TaSbS2 (P-6m2)

This crystal was modelled from TaInS2 (P-6m2) by replacing In by Sb.

Method
Our DFT code relaxed the cell in r2SCAN, with our DFT code's soft PAW datasets, plane waves to 500 eV, Gaussian smearing of 0.1 eV. A copy was also relaxed with PBEsol (our DFT code), the machine-learned potential PET-OMat-S and PBE (Quantum ESPRESSO).

Computing times, on virtual CPUs of a shared Intel Xeon (Granite Rapids) server
Method | k-points | One run
r2SCAN (our DFT code) | 14×14×5 | 89 s on 1 CPU
r2SCAN (VASP) | 14×14×5 | not given
PBEsol (our DFT code) | 14×14×5 | 28 s on 1 CPU
PBE (Quantum ESPRESSO) | 14×14×5 | not given
r2SCAN+SOC (our DFT code) | 14×14×5 | 2.3 min on 2 CPUs
HSEsol (our DFT code) | 8×8×3 | 3.1 min on 1 CPU
PET-OMat-S | n/a | under 1 s on 1 CPU
One run is the wall time to compute the 4-atom cell from scratch, at fixed geometry with those k-points, plus any analysis of its bands, orbitals and charges, which differs between methods.

The density of states is a broadened average over interpolated bands, and can be 20% or more from the value at the Fermi level itself. The formation energy's elemental references include the S8 molecule. The Fermi velocity is from interpolated bands, which at times puts it 10 to 20% too low.

Properties
Property | r2SCAN | PBEsol | PET-OMat-S | PBE
Formation energy (eV/atom) | −0.854 | −0.840 | −0.767 | −0.750
Volume per atom (Å³) | 20.87 | 20.30 | 21.14 | 21.14
Bulk modulus (GPa) | n/a | n/a | 86 | n/a
Density of states at E_F (states/eV per atom) | 0.25 | 0.30 | n/a | 0.31
Highest phonon at Γ (cm⁻¹) | n/a | 387 | 387 | n/a
Mean Fermi velocity (10⁵ m/s) | 8.4 | 7.4 | n/a | 7.2

It has no band gap in r2SCAN, and the states at the Fermi level are mainly Sb p and Ta d.

Stability
At 0 K, PET-OMat-S finds it unstable, with imaginary vibration in a supercell of 64 atoms (down to 44i cm⁻¹).

Structure
The crystal is hexagonal (P-6m2). Its primitive cell in POSCAR format:
TaSbS2
1.0
3.3464 0 0
-1.6732 2.8981 0
0 0 8.61
S Sb Ta
2 1 1
Direct
0.6667 0.3333 0.6787
0.6667 0.3333 0.3213
0.6667 0.3333 0
0 0 0.5